Relaxed structures: GeTe

The amount of Sb in a sheet of GeTe was varied, by putting it in place of one Ge atom in cells of 36, 16 and 8 atoms. In each cell the atoms and the in-plane lattice relaxed.

A sheet of GeTe, relaxed in PBEsol (CP2K):
4
Lattice="4.2245 0 0 0 4.2669 0 0 0 15.8328" pbc="T T F"
Te 1.056 1.956 6.346
Ge 3.168 3.935 6.751
Ge 1.056 1.802 9.081
Te 3.168 4.089 9.487

Sb substituting for Ge in a sheet of GeTe, 5.56% Sb, relaxed in PBE (GPAW):
36
Lattice="12.7096 0 0 0 13.2441 0 0 0 15.8328" pbc="T T F"
Te 0.906 1.942 6.364
Te 5.449 1.942 6.364
Te 9.532 2.098 6.437
Te 1.051 6.521 6.379
Te 5.304 6.521 6.379
Te 9.532 6.558 6.43
Te 9.532 10.78 6.391
Te 1.057 10.929 6.439
Te 5.298 10.929 6.439
Sb 3.177 4.06 6.529
Ge 7.439 3.99 6.703
Ge 11.626 3.99 6.703
Ge 3.177 8.418 6.711
Ge 7.452 8.502 6.741
Ge 11.613 8.502 6.741
Ge 3.177 12.83 6.726
Ge 7.415 12.809 6.738
Ge 11.649 12.809 6.738
Ge 1.019 1.764 9.099
Ge 5.336 1.764 9.099
Ge 9.532 6.236 9.144
Ge 1.003 6.269 9.094
Ge 5.352 6.269 9.094
Ge 9.532 10.596 9.121
Ge 9.532 1.816 9.162
Ge 1.076 10.638 9.161
Ge 5.279 10.638 9.161
Te 3.177 4.335 9.319
Te 7.405 4.316 9.421
Te 11.66 4.316 9.421
Te 3.177 8.719 9.435
Te 3.177 13.132 9.441
Te 7.406 8.72 9.472
Te 11.658 8.72 9.472
Te 7.441 13.13 9.462
Te 11.624 13.13 9.462

Sb substituting for Ge in a sheet of GeTe, 5.56% Sb, relaxed in PBEsol (CP2K):
36
Lattice="12.6893 0 0 0 12.959 0 0 0 15.8328" pbc="T T F"
Te 0.917 1.867 6.318
Te 5.427 1.867 6.318
Te 1.024 6.363 6.324
Te 5.32 6.363 6.324
Te 9.517 2.006 6.385
Te 9.517 6.347 6.387
Te 9.517 10.54 6.353
Te 1.052 10.643 6.39
Te 5.292 10.643 6.39
Sb 3.172 3.998 6.51
Ge 7.431 3.96 6.742
Ge 11.603 3.96 6.742
Ge 3.172 8.294 6.746
Ge 7.439 8.35 6.771
Ge 11.595 8.35 6.771
Ge 3.172 12.599 6.752
Ge 7.414 12.572 6.768
Ge 11.62 12.572 6.768
Ge 1.015 1.769 9.067
Ge 5.33 1.769 9.067
Ge 9.517 1.813 9.129
Ge 9.517 6.139 9.127
Ge 1.004 6.171 9.059
Ge 5.341 6.171 9.059
Ge 1.076 10.45 9.134
Ge 5.269 10.45 9.134
Ge 9.517 10.42 9.101
Te 3.172 4.185 9.337
Te 7.387 4.173 9.482
Te 11.647 4.173 9.482
Te 3.172 8.479 9.492
Te 7.402 8.492 9.523
Te 11.632 8.492 9.523
Te 3.172 12.813 9.49
Te 7.424 12.801 9.514
Te 11.61 12.801 9.514

Sb substituting for Ge in a sheet of GeTe, 12.5% Sb, relaxed in PBE (GPAW):
16
Lattice="0 -8.4664 0 8.8247 4.2332 0 0 0 15.8328" pbc="T T F"
Te 1.015 -6.594 6.395
Te 1.064 -2.232 6.409
Te 5.555 -2.232 6.409
Te 5.604 1.872 6.395
Sb 3.309 -4.588 6.613
Ge 7.705 -4.566 6.746
Ge 3.309 -0.346 6.722
Ge 7.738 -0.333 6.746
Ge 1.062 -6.755 9.121
Ge 1.081 -2.379 9.127
Ge 5.537 -2.379 9.127
Ge 5.557 1.712 9.121
Te 3.309 -4.362 9.381
Te 3.309 -0.171 9.438
Te 7.703 -4.394 9.456
Te 7.74 -0.161 9.456

Sb substituting for Ge in a sheet of GeTe, 12.5% Sb, relaxed in PBEsol (CP2K) (doubtful):
16
Lattice="0 -8.3318 0 8.8036 4.1659 0 0 0 15.8328" pbc="T T F"
Te 1.032 -6.569 6.362
Te 1.033 -2.255 6.362
Te 5.57 -2.255 6.362
Te 5.571 1.762 6.362
Sb 3.301 -4.418 6.614
Ge 3.301 -0.253 6.743
Ge 7.646 -4.417 6.775
Ge 7.76 -0.251 6.775
Ge 1.07 -6.566 9.102
Ge 1.072 -2.268 9.103
Ge 5.531 -2.268 9.103
Ge 5.533 1.766 9.102
Te 3.301 -4.411 9.417
Te 7.679 -4.411 9.502
Te 3.301 -0.246 9.476
Te 7.727 -0.245 9.502

Sb substituting for Ge in a sheet of GeTe, 25% Sb, spin-polarized, relaxed in PBE (GPAW):
8
Lattice="-4.2986 4.54 0 -4.2986 -4.54 0 0 0 15.8328" pbc="T T F"
Te -3.29 -2.485 6.451
Te -3.158 2.055 6.451
Sb -1.075 -0.247 6.616
Ge -5.373 -0.502 6.706
Ge -3.132 -2.65 9.155
Ge -3.315 1.89 9.155
Te -5.373 -0.083 9.405
Te -1.075 -0.145 9.394

Sb substituting for Ge in a sheet of GeTe, 25% Sb, spin-polarized, relaxed in PBEsol (CP2K):
8
Lattice="-4.2031 4.5212 0 -4.2031 -4.5212 0 0 0 15.8328" pbc="T T F"
Te -3.17 -2.54 6.404
Te -3.135 1.981 6.404
Sb -1.051 -0.274 6.64
Ge -5.254 -0.388 6.727
Ge -3.088 -2.58 9.13
Ge -3.217 1.941 9.13
Te -1.051 -0.151 9.445
Te -5.254 -0.149 9.452
